Crystal record: AgPAsI (Pmm2)

This crystal was built from AgSbAsI (Pmc21; itself made from SnS by substitution) by replacing Sb by P.

Method
VASP relaxed the cell in PBEsol, with PBE PAW potentials (P, As, Ag, I), a 450 eV cutoff, Gaussian smearing of 0.1 eV. A copy was also relaxed with the machine-learned potential PET-OMAD-S.

Computing times, on virtual CPUs of a shared server
Method | k-points | One run
PBEsol (VASP) | 11×8×4 | 3 min on 1 CPU
PET-OMAD-S | n/a | under 1 s on 1 CPU
One run is the wall time to compute the 8-atom cell from scratch, at fixed geometry with those k-points, plus any analysis of its bands, orbitals and charges, which differs between methods.

The density of states is a broadened average over interpolated bands, and can be 20% or more from the value at the Fermi level itself. The formation energy's elemental references include the I2 molecule and orthorhombic P. The k-mesh alone can make changes of about 3% in the density of states, so its trend here is hardly resolved.

Structure
The crystal is orthorhombic (Pmm2). Its 8-atom cell in JSON:
{"lattice_angstrom": [[3.4069, 0.0, 0.0], [0.0, 4.4293, 0.0], [0.0, 0.0, 12.0451]], "species": ["As", "As", "Ag", "Ag", "P", "P", "I", "I"], "fractional": [[0.0, 0.5, 0.3453], [0.0, 0.5, 0.8453], [0.5, 0.0, 0.3797], [0.5, 0.0, 0.8797], [0.0, 0.5, 0.6551], [0.0, 0.5, 0.1551], [0.5, 0.0, 0.6198], [0.5, 0.0, 0.1198]]}

Properties
Property | PBEsol | PET-OMAD-S
Formation energy (eV/atom) | 0.232 | 0.256
Volume per atom (Å³) | 22.72 | 23.14
Bulk modulus (GPa) | n/a | 41
Density of states within 0.4 eV of E_F (states/eV per atom) | 0.33 | n/a

It has no band gap in PBEsol, and the states at the Fermi level are mainly P p, I p and As p. Local-orbital PBE in the program SIESTA has no result, as it relaxes the crystal to another structure.

Stability
At 0 K, PET-OMAD-S finds it unstable, with imaginary vibration in a supercell of 32 atoms (down to 44i cm⁻¹). In PBEsol it is unstable against its elements.